Magnetic moments of Li2CrNiO4 (Imma)

The starting structure is Materials Project mp-762507.

Method
VASP relaxed the atoms and the lattice in PBE+U, with PBE PAW potentials (Li_sv, O, Cr_pv, Ni_pv), a 520 eV cutoff, Gaussian smearing of 0.05 eV, U = 3.7 eV on Cr d, U = 6.2 eV on Ni d and 5×5×5 k-points along the computed cell's own vectors. r2SCAN was run once at that geometry, with no U, from the same starting spins. Its potential for Cr has the 3p shell in the core. The spins are collinear and spin–orbit coupling is left out, so no moment has an orbital part. An atom's moment is the part within a sphere round it, so the atoms' moments needn't add up to the cell's. In a test, such moments on V to Ni lay typically 0.2 to 0.4 μB from measured ordered moments. In a test, a search of spin orders like the one below ended with antiparallel spins for three in four known antiferromagnets, and with parallel ones for seven in eight ferromagnets.

Computing times, on virtual CPUs of a shared Intel Xeon server
Method | k-points | Work | Runs | Total CPU time
PBE+U (VASP) | 5×5×5 | 1 cell of 16 atoms, relaxed | 14 | 15 h
r2SCAN (VASP) | 5×5×5 | 1 cell of 16 atoms, fixed geometry | 1 | 28 min
A total includes any relaxation, mostly from another method's geometry, and further runs for band edges, spin states, other properties or references, whose cells and meshes can differ.

In a metal, r2SCAN tends to overstate moments. The PBE+U formation energy is against the pure elements, each relaxed by the same method but with no U on Cr or Ni. It includes the fitted corrections of Wang et al. (2021) that the Materials Project uses: −0.687 eV for each O, −1.999 eV for each Cr and −2.541 eV for each Ni. In a test on known compounds, such values lay typically 0.05 eV per atom from measured enthalpies, and over 0.18 in one case of ten. It doesn't show whether the crystal is stable against other compounds.

Results
Net spin moment of the 16-atom cell: PBE+U gives 8.00 μB, r2SCAN gives 8.00 μB
Formation energy: PBE+U gives −1.975 eV/atom
Volume: PBE+U gives 8.94 Å³ per atom

In PBE+U the state given has parallel spins, and no gap or one of under 0.1 eV. Its spins started with sizes of 4 μB on Cr and 1 μB on Ni. The crystal was first relaxed from a start with parallel spins, and two other patterns of signs were then tried at that geometry. The first state is the one given. The nearest other had antiparallel spins that cancel, and lay 20 meV per atom of Cr or Ni above it. An order that wasn't tried may lie lower. The relaxation kept the symmetry of the atoms and their starting spins. Any distortions of under 0.02 Å were then averaged out.

Structure
The crystal is orthorhombic (Imma). Its 16-atom cell in extended XYZ format, in Å:
16
Lattice="-2.9267 2.9298 4.1716 2.9267 -2.9298 4.1716 2.9267 2.9298 -4.1716" pbc="T T T"
Li 1.463 -1.465 2.086
Li 2.927 0 0
Li 1.463 1.465 -2.086
Li 0 0 4.172
O 2.927 2.845 2.202
O 1.356 4.395 0.006
O 2.927 0.084 2.202
O 1.571 1.465 4.178
O 1.356 1.465 -0.006
O 0 2.845 1.969
O 1.571 -1.465 4.166
O 0 0.084 1.969
Cr 0 2.93 0
Cr 0 0 0
Ni 1.463 1.465 2.086
Ni -1.463 1.465 2.086

Spin moments in μB, in the same order of atoms:
PBE+U: 0.00 0.00 0.00 0.00 −0.12 −0.02 −0.12 −0.02 −0.02 −0.12 −0.02 −0.12 2.65 2.65 1.62 1.62
r2SCAN: 0.00 0.00 0.00 0.00 −0.04 0.06 −0.04 0.06 0.06 −0.04 0.06 −0.04 2.57 2.57 1.31 1.31